Crystal record: Ba2Sr2Mn3O10 (I4/mmm)

The starting structure is that of Sr4V3O10 (I4/mmm), with V replaced by Mn, and the Sr on one of its sites replaced by Ba.

Method
VASP relaxed the atoms and the lattice in PBE+U, with PBE PAW potentials (O, Mn_pv, Sr_sv, Ba_sv_GW), a 520 eV cutoff, Gaussian smearing of 0.05 eV, U = 3.9 eV on Mn d and 6×6×6 k-points along the computed cell's own vectors. r2SCAN was run once at that geometry, with no U, from the same starting spins. The spins are collinear and spin–orbit coupling is left out, so no moment has an orbital part. An atom's moment is the part within a sphere round it, so the atoms' moments needn't add up to the cell's. In a test, such moments on V to Ni lay typically 0.2 to 0.4 μB from measured ordered moments. In a test, a search of spin orders like the one below ended with antiparallel spins for three in four known antiferromagnets, and with parallel ones for seven in eight ferromagnets.

Computing times, on virtual CPUs of a shared Intel Xeon server
Method | k-points | Work | Runs | Total CPU time
PBE+U (VASP) | 6×6×6 | 1 cell of 17 atoms, relaxed | 5 | 6.2 h
r2SCAN (VASP) | 6×6×6 | 1 cell of 17 atoms, fixed geometry | 1 | 70 min
A total includes any relaxation, mostly from another method's geometry, and further runs for band edges, spin states, other properties or references, whose cells and meshes can differ.

In a metal, r2SCAN tends to overstate moments. The PBE+U formation energy is against the pure elements, each relaxed by the same method but with no U on Mn. It includes the fitted corrections of Wang et al. (2021) that the Materials Project uses: −0.687 eV for each O and −1.668 eV for each Mn. In a test on known compounds, such values lay typically 0.05 eV per atom from measured enthalpies, and over 0.18 in one case of ten. It doesn't show whether the crystal is stable against other compounds.

Structure
The crystal is tetragonal (I4/mmm). Its 17-atom cell in fractional coordinates:
a, b, c = 3.968, 3.968, 14.459 Å; α, β, γ = 97.89°, 82.11°, 90°
O 0.7902 0.2098 0.4196
O 0.2098 0.7902 0.5804
O 0.3577 0.1423 0.2846
O 0.8577 0.6423 0.2846
O 0.6423 0.8577 0.7154
O 0.1423 0.3577 0.7154
O 0.9302 0.0698 0.1395
O 0 0.5 0
O 0.0698 0.9302 0.8605
O 0.5 0 0
Mn 0.8573 0.1427 0.2854
Mn 0.1427 0.8573 0.7146
Mn 0 0 0
Sr 0.7021 0.2979 0.5958
Sr 0.2979 0.7021 0.4042
Ba 0.5702 0.4298 0.8597
Ba 0.4298 0.5702 0.1403

Spin moments in μB, in the same order of atoms:
PBE+U: −0.06 −0.06 −0.03 −0.03 −0.03 −0.03 0.07 0.00 0.07 0.00 3.37 3.37 3.38 0.00 0.00 0.00 0.00
r2SCAN: −0.02 −0.02 0.02 0.02 0.02 0.02 0.08 0.06 0.08 0.06 2.94 2.94 2.86 0.00 0.00 0.00 0.00

Results
Net spin moment of the 17-atom cell: PBE+U gives 10.32 μB, r2SCAN gives 9.38 μB
Formation energy: PBE+U gives −2.518 eV/atom
Volume: PBE+U gives 13.14 Å³ per atom

In PBE+U the state given has parallel spins, and no gap or one of under 0.1 eV. Its spins started with sizes of 5 μB on Mn. The crystal was first relaxed from a start with parallel spins, and two other patterns of signs were then tried at that geometry. The first state is the one given. The nearest other had antiparallel spins that don't cancel, with a net moment of 3.88 μB for this cell, and lay 2 meV per atom of Mn above it. So small a difference leaves the true order open. The relaxation kept the symmetry of the atoms and their starting spins. Any distortions of under 0.02 Å were then averaged out. r2SCAN reached another spin state than PBE+U did.